Relaxed structures: AgNiS2

In AgNiS2, every Ni atom was replaced by Mn or Fe. Each began in the structure of AgNiS2, and the atoms and the lattice relaxed within its symmetry.

AgNiS2 (P63/mmc), relaxed in PBEsol (VASP):
{"group": "P6_3/mmc", "cell": {"a": 3.321, "c": 14.132}, "sites": [["Ag", "2c", "1/3", "2/3", 0.25], ["Ni", "2a", 0, 0, 0], ["S", "4f", "1/3", "2/3", 0.0834]]}

AgMnS2 (P63/mmc), spin-polarized, relaxed in r2SCAN (GPAW) (doubtful):
{"group": "P6_3/mmc", "cell": {"a": 3.569, "c": 14.681}, "sites": [["Ag", "2c", "1/3", "2/3", 0.25], ["Mn", "2a", 0, 0, 0], ["S", "4f", "1/3", "2/3", 0.0894]]}

AgFeS2 (P63/mmc), spin-polarized, unstable to distortion according to a learned potential, relaxed in PBEsol (VASP):
{"group": "P6_3/mmc", "cell": {"a": 3.263, "c": 14.283}, "sites": [["Ag", "2c", "1/3", "2/3", 0.25], ["Fe", "2a", 0, 0, 0], ["S", "4f", "1/3", "2/3", 0.0841]]}

AgMnS2 (P63/mmc), held on the lattice of AgNiS2, spin-polarized, relaxed in PBEsol (VASP):
{"group": "P6_3/mmc", "cell": {"a": 3.322, "c": 14.132}, "sites": [["Ag", "2c", "1/3", "2/3", 0.25], ["Mn", "2a", 0, 0, 0], ["S", "4f", "1/3", "2/3", 0.0867]]}

AgMnS2 (P63/mmc), held on the lattice of AgNiS2, spin-polarized, relaxed in r2SCAN (GPAW) (doubtful):
{"group": "P6_3/mmc", "cell": {"a": 3.363, "c": 14.313}, "sites": [["Ag", "2c", "1/3", "2/3", 0.25], ["Mn", "2a", 0, 0, 0], ["S", "4f", "1/3", "2/3", 0.091]]}
